AlGaSnO5 (P2/m)

AlGaSnO5 was modelled from InGaSnO5 (P2/m) by replacing In by Al.

Method
Structure relaxed by PBE in the program VASP. Also run on that structure: the hybrid PBE0@PBE (GPAW). Relaxed separately: the machine-learned potential SevenNet-l3i5.

Computing times, on virtual CPUs of a shared server
Method | k-points | One run
PBE (VASP) | 2×7×2 | not given
LAK (VASP) | 2×7×2 | not given
PBE0@PBE (GPAW) | 1×4×1 | 92 s on 12 CPUs
SevenNet-l3i5 | n/a | 1.8 s on 1 CPU
One run is the wall time to compute the 32-atom cell from scratch, at fixed geometry with those k-points, plus any analysis of its bands, orbitals and charges, which differs between methods.

Properties
Property | Method and value
Band gap (eV) | PBE gives 2.05, PBE0@PBE gives 4.54
Formation energy (eV/atom) | PBE gives −2.115, SevenNet-l3i5 gives −2.113
Volume per atom (Å³) | PBE gives 11.70, SevenNet-l3i5 gives 11.70
Bulk modulus (GPa) | SevenNet-l3i5 gives 150
Harmonic-mean electron mass (m_e) | PBE gives 0.284

In PBE the gap is nearly direct; the valence edge is mainly O p.

Stability
At 0 K, SevenNet-l3i5 finds no imaginary vibration in a supercell of 64 atoms.

Structure
The crystal is monoclinic, P2/m (No. 10), with a = 10.672 Å, b = 3.106 Å, c = 11.408 Å, β = 98.0°. Its sites are O 2m (0.3256, 0, 0.4647), 2n (0.1230, 1/2, 0.5476), 2m (0.4213, 0, 0.1497), 2n (0.0121, 1/2, 0.8813), 2n (0.2705, 1/2, 0.2509), 2n (0.4878, 1/2, 0.3544), 2m (0.1959, 0, 0.0505), 2m (0.6937, 0, 0.2940), 2m (0.0541, 0, 0.3322), 2n (0.6364, 1/2, 0.0624); Ga 2n (0.0976, 1/2, 0.2604), 2m (0.5990, 0, 0.1418); Al 2n (0.3013, 1/2, 0.0850), 2m (0.3872, 0, 0.3171); Sn 1a (0, 0, 0), 1c (0, 0, 1/2), 2n (0.3230, 1/2, 0.5839).